Monoclinic Ag3In3SnSb from first principles

The starting structure is that of Ag3Sn (Pmmn), with 1/2 of the Sn replaced by Sb and 1/2 of the Ag replaced by In in one ordered arrangement.

Method
We optimised the atoms and lattice with plane-wave r2SCAN in VASP, keeping the symmetry. For comparison we relaxed it with PBE (VASP) and the machine-learned potential PET-OMAD-S.

Computing times, on virtual CPUs of a shared server
Method | k-points | One run
r2SCAN (VASP) | 5×8×6 | not given
r2SCAN (GPAW) | 5×8×6 | 5.8 min on 8 CPUs
PBE (VASP) | 5×8×6 | not given
r2SCAN+rVV10 (VASP) | 5×8×6 | not given
PET-OMAD-S | n/a | under 1 s on 1 CPU
One run is the wall time to compute the 8-atom cell from scratch, at fixed geometry with those k-points, plus any analysis of its bands, orbitals and charges, which differs between methods.

The density of states is a broadened average over interpolated bands, and can be 20% or more from the value at the Fermi level itself.

Structure
The crystal is monoclinic (Pm). Its primitive cell in fractional coordinates:
a, b, c = 7.44, 4.545, 5.666 Å; α, β, γ = 90°, 90.73°, 90°
Ag 0.1851 0.5 0.9691
Ag 0.6884 0 0.4867
Ag 0.8105 0.5 0.7657
In 0.0716 0 0.6986
In 0.2892 0 0.2398
In 0.8923 0.5 0.2697
Sn 0.4224 0.5 0.5791
Sb 0.6405 0 0.9912

Stability
At 0 K, PET-OMAD-S finds a vibration that is very soft or unstable. In r2SCAN it is unstable against its elements.

Properties
Method | Formation energy (eV/atom) | Volume per atom (Å³) | Bulk modulus (GPa) | Density of states at E_F (states/eV per atom)
r2SCAN | 0.050 | 23.95 | n/a | 0.36
PBE | 0.033 | 24.78 | n/a | 0.37
PET-OMAD-S | 0.019 | 22.78 | 58 | n/a

It has no band gap in r2SCAN.